BeZn4Te5 (R3m)

The starting structure is that of ZnTe (F-43m), with 1/5 of the Zn replaced by Be in one ordered arrangement.

Method
We optimised the atoms and lattice with plane-wave r2SCAN in our DFT code, keeping the symmetry. We then ran the hybrid HSE06 (VASP) on the result.

Computing times, on virtual CPUs of a shared AMD EPYC server
Method | k-points | One run
r2SCAN (our DFT code) | 7×7×7 | 3.5 min on 1 CPU
TASK (VASP) | 7×7×7 | not given
r2SCAN+D3(BJ)-ATM (our DFT code) | 7×7×7 | 87 s on 1 CPU
HSE06 (VASP) | 4×4×4 | not given
PBE0+SOC (our DFT code) | 4×4×4 | 6.9 min on 12 CPUs
One run is the wall time to compute the 10-atom cell from scratch, at fixed geometry with those k-points, plus any analysis of its bands, orbitals and charges, which differs between methods. Semilocal runs correct the energies, forces and stresses of HSE06 (VASP) for a coarse k-mesh, and a single run's time leaves them out.

Spin-orbit coupling is left out of the properties listed below, though the crystal holds Te. For the thermal conductivity, force constants were fitted to randomly displaced supercells, with k-meshes of their own, for the phonons' Boltzmann equation with three-phonon, four-phonon and isotope scattering. The crystal is perfect, ordered and at its 0 K volume, and conduction and scattering by electrons are left out. With r2SCAN or PBEsol, half of about 90 measured crystals came within a fifth and nine in ten within a factor of 2, not counting the softest and most anharmonic, for which no value is given. A random alloy can conduct several times less than an ordered one, and tens of times less if its masses differ widely. A learned potential lacks long-range dipole forces, and is typically 10 to 25% from DFT. The HSE06 k-mesh is coarse, which can put its gap about 0.05 eV off.

Structure
{"space_group": "R3m (No. 160, hexagonal axes)", "abc_angstrom": [4.262, 4.262, 52.254], "angles": [90, 90, 120], "sites": [["Be", "3a", 0, 0, 0.5002], ["Zn", "3a", 0, 0, 0.2994], ["Zn", "3a", 0, 0, 0.898], ["Zn", "3a", 0, 0, 0.1023], ["Zn", "3a", 0, 0, 0.7008], ["Te", "3a", 0, 0, 0.9484], ["Te", "3a", 0, 0, 0.547], ["Te", "3a", 0, 0, 0.1529], ["Te", "3a", 0, 0, 0.7513], ["Te", "3a", 0, 0, 0.3498]]}

Properties
Method | Band gap (eV) | Formation energy (eV/atom) | Volume per atom (Å³) | Mean lattice thermal conductivity at 300 K (W/(m K))
r2SCAN | 2.06 | −0.527 | 27.40 | 16.1
HSE06 | 2.51 | n/a | n/a | n/a

In r2SCAN the gap is direct; the valence edge is mainly Te p; the conduction edge is mainly Zn s and Te s. PBEsol in our DFT code disagrees on the formation energy, giving −0.373 eV/atom. The machine-learned potential PET-OMAD-S disagrees on the formation energy, giving −0.377 eV/atom.

Stability
At 0 K, r2SCAN finds no imaginary vibration at the zone centre.